Relaxed structures: HfTiN2

Films of HfTiN2 with (110) faces were cut to different thicknesses. Each has the bulk's composition, and bare surfaces. Indices refer to the conventional cell of the ordered crystal (P4/mmm). On the cubic axes of the simpler crystal in which Hf and Ti aren't told apart, (110) is of the type {100}. The in-plane lattice was held at the bulk's, and all atoms relaxed.

The (110) surface of HfTiN2 (P4/mmm), 4.3 Å film, relaxed in LDA (Quantum ESPRESSO):
8
Lattice="4.342 0 0 0 4.3445 0 0 0 15.1733" pbc="T T F"
Hf 0 0 6.502
N 2.171 0 6.452
N 0 2.172 6.557
Ti 2.171 2.172 6.654
Ti 2.171 0 8.519
N 0 0 8.616
Hf 0 2.172 8.672
N 2.171 2.172 8.721

The (110) surface of HfTiN2 (P4/mmm), 6.5 Å film, relaxed in LDA (Quantum ESPRESSO):
12
Lattice="4.342 0 0 0 4.3445 0 0 0 17.3466" pbc="T T F"
N 0 2.172 6.428
N 2.171 0 6.464
Hf 0 0 6.579
Ti 2.171 2.172 6.689
N 0 0 8.673
Ti 2.171 0 8.673
Hf 0 2.172 8.673
N 2.171 2.172 8.673
Ti 2.171 2.172 10.657
Hf 0 0 10.767
N 2.171 0 10.883
N 0 2.172 10.918

The (110) surface of HfTiN2 (P4/mmm), 8.7 Å film, relaxed in LDA (Quantum ESPRESSO):
16
Lattice="4.342 0 0 0 4.3445 0 0 0 19.5198" pbc="T T F"
N 0 2.172 6.447
N 2.171 0 6.526
Hf 0 0 6.558
Ti 2.171 2.172 6.712
N 0 0 8.602
Hf 0 2.172 8.707
N 2.171 2.172 8.661
Ti 2.171 0 8.775
Ti 2.171 2.172 10.745
Hf 0 0 10.813
N 2.171 0 10.858
N 0 2.172 10.917
Ti 2.171 0 12.807
Hf 0 2.172 12.962
N 2.171 2.172 12.994
N 0 0 13.073
